Relaxed structures: YMo2Si2C

In YMo2Si2C, every Mo atom was replaced by Ta or W. Each began in the structure of YMo2Si2C, and the atoms and the lattice relaxed within its symmetry.

YMo2Si2C (P4/mmm), relaxed in PBEsol+SOC (VASP):
{"group": "P4/mmm", "cell": {"a": 4.176, "c": 5.251}, "sites": [["C", "1b", 0, 0, 0.5], ["Mo", "2e", 0, 0.5, 0.5], ["Si", "2h", 0.5, 0.5, 0.2215], ["Y", "1a", 0, 0, 0]]}

YMo2Si2C (P4/mmm), relaxed in rSCAN (VASP):
{"group": "P4/mmm", "cell": {"a": 4.197, "c": 5.288}, "sites": [["C", "1b", 0, 0, 0.5], ["Mo", "2e", 0, 0.5, 0.5], ["Si", "2h", 0.5, 0.5, 0.2202], ["Y", "1a", 0, 0, 0]]}

YMo2Si2C (P4/mmm), relaxed in SCAN+rVV10 (VASP):
{"group": "P4/mmm", "cell": {"a": 4.194, "c": 5.255}, "sites": [["C", "1b", 0, 0, 0.5], ["Mo", "2e", 0, 0.5, 0.5], ["Si", "2h", 0.5, 0.5, 0.2216], ["Y", "1a", 0, 0, 0]]}

YTa2Si2C (P4/mmm), relaxed in PBEsol (our DFT code):
{"group": "P4/mmm", "cell": {"a": 4.25, "c": 5.474}, "sites": [["C", "1b", 0, 0, 0.5], ["Si", "2h", 0.5, 0.5, 0.2122], ["Ta", "2e", 0, 0.5, 0.5], ["Y", "1a", 0, 0, 0]]}

YTa2Si2C (P4/mmm), relaxed in PBEsol+SOC (VASP):
{"group": "P4/mmm", "cell": {"a": 4.253, "c": 5.471}, "sites": [["C", "1b", 0, 0, 0.5], ["Si", "2h", 0.5, 0.5, 0.2123], ["Ta", "2e", 0, 0.5, 0.5], ["Y", "1a", 0, 0, 0]]}

YTa2Si2C (P4/mmm), relaxed in rSCAN (VASP):
{"group": "P4/mmm", "cell": {"a": 4.265, "c": 5.529}, "sites": [["C", "1b", 0, 0, 0.5], ["Si", "2h", 0.5, 0.5, 0.2102], ["Ta", "2e", 0, 0.5, 0.5], ["Y", "1a", 0, 0, 0]]}

YTa2Si2C (P4/mmm), relaxed in SCAN+rVV10 (VASP):
{"group": "P4/mmm", "cell": {"a": 4.255, "c": 5.473}, "sites": [["C", "1b", 0, 0, 0.5], ["Si", "2h", 0.5, 0.5, 0.2129], ["Ta", "2e", 0, 0.5, 0.5], ["Y", "1a", 0, 0, 0]]}

YW2Si2C (P4/mmm), relaxed in PBEsol (our DFT code):
{"group": "P4/mmm", "cell": {"a": 4.179, "c": 5.274}, "sites": [["C", "1b", 0, 0, 0.5], ["Si", "2h", 0.5, 0.5, 0.2194], ["W", "2e", 0, 0.5, 0.5], ["Y", "1a", 0, 0, 0]]}

YW2Si2C (P4/mmm), relaxed in PBEsol+SOC (VASP):
{"group": "P4/mmm", "cell": {"a": 4.179, "c": 5.271}, "sites": [["C", "1b", 0, 0, 0.5], ["Si", "2h", 0.5, 0.5, 0.2195], ["W", "2e", 0, 0.5, 0.5], ["Y", "1a", 0, 0, 0]]}

YW2Si2C (P4/mmm), relaxed in rSCAN (VASP):
{"group": "P4/mmm", "cell": {"a": 4.191, "c": 5.3}, "sites": [["C", "1b", 0, 0, 0.5], ["Si", "2h", 0.5, 0.5, 0.219], ["W", "2e", 0, 0.5, 0.5], ["Y", "1a", 0, 0, 0]]}

YW2Si2C (P4/mmm), relaxed in SCAN+rVV10 (VASP):
{"group": "P4/mmm", "cell": {"a": 4.183, "c": 5.267}, "sites": [["C", "1b", 0, 0, 0.5], ["Si", "2h", 0.5, 0.5, 0.2202], ["W", "2e", 0, 0.5, 0.5], ["Y", "1a", 0, 0, 0]]}

YTa2Si2C (P4/mmm), held on the lattice of YMo2Si2C, relaxed in r2SCAN (our DFT code):
{"group": "P4/mmm", "cell": {"a": 4.202, "c": 5.289}, "sites": [["C", "1b", 0, 0, 0.5], ["Si", "2h", 0.5, 0.5, 0.2126], ["Ta", "2e", 0, 0.5, 0.5], ["Y", "1a", 0, 0, 0]]}

YTa2Si2C (P4/mmm), held on the lattice of YMo2Si2C, relaxed in PBEsol (our DFT code):
{"group": "P4/mmm", "cell": {"a": 4.177, "c": 5.251}, "sites": [["C", "1b", 0, 0, 0.5], ["Si", "2h", 0.5, 0.5, 0.2129], ["Ta", "2e", 0, 0.5, 0.5], ["Y", "1a", 0, 0, 0]]}

YTa2Si2C (P4/mmm), held on the lattice of YMo2Si2C, relaxed in PBEsol+SOC (VASP):
{"group": "P4/mmm", "cell": {"a": 4.176, "c": 5.251}, "sites": [["C", "1b", 0, 0, 0.5], ["Si", "2h", 0.5, 0.5, 0.2128], ["Ta", "2e", 0, 0.5, 0.5], ["Y", "1a", 0, 0, 0]]}

YTa2Si2C (P4/mmm), held on the lattice of YMo2Si2C, relaxed in rSCAN (VASP):
{"group": "P4/mmm", "cell": {"a": 4.197, "c": 5.288}, "sites": [["C", "1b", 0, 0, 0.5], ["Si", "2h", 0.5, 0.5, 0.2118], ["Ta", "2e", 0, 0.5, 0.5], ["Y", "1a", 0, 0, 0]]}

YTa2Si2C (P4/mmm), held on the lattice of YMo2Si2C, relaxed in SCAN+rVV10 (VASP):
{"group": "P4/mmm", "cell": {"a": 4.194, "c": 5.255}, "sites": [["C", "1b", 0, 0, 0.5], ["Si", "2h", 0.5, 0.5, 0.2136], ["Ta", "2e", 0, 0.5, 0.5], ["Y", "1a", 0, 0, 0]]}
